Relaxed structures: Zn2SeTe

In Zn2SeTe, every Zn atom was replaced by Cd or Hg. Each began in the structure of Zn2SeTe, and the atoms and the lattice relaxed within its symmetry.

Zn2SeTe (R3m), relaxed in PBE+D3 (Quantum ESPRESSO):
{"group": "R3m", "cell": {"a": 4.163, "c": 20.378}, "sites": [["Se", "3a", 0, 0, 0.8756], ["Te", "3a", 0, 0, 0.3742], ["Zn", "3a", 0, 0, 0.2446], ["Zn", "3a", 0, 0, 0.7556]]}

Zn2SeTe (R3m), relaxed in optB88-vdW (CP2K):
{"group": "R3m", "cell": {"a": 4.243, "c": 20.679}, "sites": [["Se", "3a", 0, 0, 0.1244], ["Te", "3a", 0, 0, 0.6253], ["Zn", "3a", 0, 0, 0.245], ["Zn", "3a", 0, 0, 0.7552]]}

Cd2SeTe (R3m), relaxed in PBE+D3 (Quantum ESPRESSO):
{"group": "R3m", "cell": {"a": 4.477, "c": 21.919}, "sites": [["Cd", "3a", 0, 0, 0.2446], ["Cd", "3a", 0, 0, 0.7555], ["Se", "3a", 0, 0, 0.8761], ["Te", "3a", 0, 0, 0.3738]]}

Cd2SeTe (R3m), relaxed in optB88-vdW (CP2K):
{"group": "R3m", "cell": {"a": 4.548, "c": 22.246}, "sites": [["Cd", "3a", 0, 0, 0.2451], ["Cd", "3a", 0, 0, 0.755], ["Se", "3a", 0, 0, 0.876], ["Te", "3a", 0, 0, 0.374]]}

Hg2SeTe (R3m), relaxed in PBE+D3 (Quantum ESPRESSO):
{"group": "R3m", "cell": {"a": 4.504, "c": 22.05}, "sites": [["Hg", "3a", 0, 0, 0.2449], ["Hg", "3a", 0, 0, 0.7554], ["Se", "3a", 0, 0, 0.8759], ["Te", "3a", 0, 0, 0.3738]]}

Hg2SeTe (R3m), relaxed in optB88-vdW (CP2K):
{"group": "R3m", "cell": {"a": 4.598, "c": 22.51}, "sites": [["Hg", "3a", 0, 0, 0.2449], ["Hg", "3a", 0, 0, 0.7548], ["Se", "3a", 0, 0, 0.1242], ["Te", "3a", 0, 0, 0.626]]}
